Trigonal YGaSe3 from first principles

YGaSe3 was built from YInSe3 (R3m) by replacing In by Ga.

Structure relaxed by rev-vdW-DF2 in the program Quantum ESPRESSO. Also run on that structure: the hybrid HSE06+D3(BJ) (VASP).

Computing times, on virtual CPUs of a shared Intel Xeon server
Method | k-points | One run
rev-vdW-DF2 (Quantum ESPRESSO) | 7×7×7 | 2.7 min on 8 CPUs
r2SCAN+D3(BJ) (VASP) | 7×7×7 | not given
SCAN0 (VASP) | 4×4×4 | not given
HSE06+D3(BJ) (VASP) | 4×4×4 | not given
One run is the wall time to compute the 5-atom cell from scratch, at fixed geometry with those k-points, plus any analysis of its bands, orbitals and charges, which differs between methods. Semilocal runs correct the energies, forces and stresses of HSE06+D3(BJ) (VASP) for a coarse k-mesh, and a single run's time leaves them out.

A mobility here is the drift mobility that phonons alone allow, with no impurities, defects or alloy disorder; a Hall mobility can be 0.6 to 2 times that. It is from the Boltzmann equation at its own method's geometry, with bands fitted to a separate HSE06 run and spin–orbit coupling added. The phonons and couplings are PBEsol's, as the program for them takes no meta-GGA. The phonons are adjusted to match the speeds of sound and zone-centre vibrations of that method, and PBEsol's permittivity is lowered by a rule tuned to measured ones. In tests with r2SCAN the mobility was 0.7 to 1.2 times the highest measured one for the purest crystals (Si, Ge, GaAs and InP). Across 33 crystals this ratio was typically 1.3, as it was with PBEsol, and between 0.8 and 5 in four cases out of five. A change of under about 10% can be numerical. The HSE06+D3(BJ) k-mesh is coarse, which can put its gap about 0.1 eV off.

The crystal is trigonal (R3m). Its primitive cell in JSON:
{"lattice_angstrom": [[-4.0146, 0.0, 0.0], [2.0073, -3.4767, 0.0], [2.0073, 1.1589, 9.4284]], "species": ["Se", "Se", "Se", "Y", "Ga"], "fractional": [[0.4548, 0.7274, 0.1822], [0.0268, 0.5134, 0.5403], [0.5615, 0.2807, 0.8422], [0.9998, 0.9999, 0.9997], [0.6223, 0.8111, 0.4334]]}

Property | rev-vdW-DF2 | HSE06+D3(BJ)
Band gap (eV) | 0.29 | 1.14
Formation energy (eV/atom) | −1.234 | n/a
Volume per atom (Å³) | 26.32 | n/a
Electron mobility at 300 K (mean over directions), in cm²/(V s) | 319 | n/a

The rev-vdW-DF2 gap is so narrow that the bands may be crossed or inverted. SCAN0 typically makes a semiconductor's gap 0.7 eV too wide. The hybrid SCAN0 in the program VASP disagrees on the band gap, giving 2.02 eV.

At 0 K, rev-vdW-DF2 finds no imaginary vibration at the zone centre.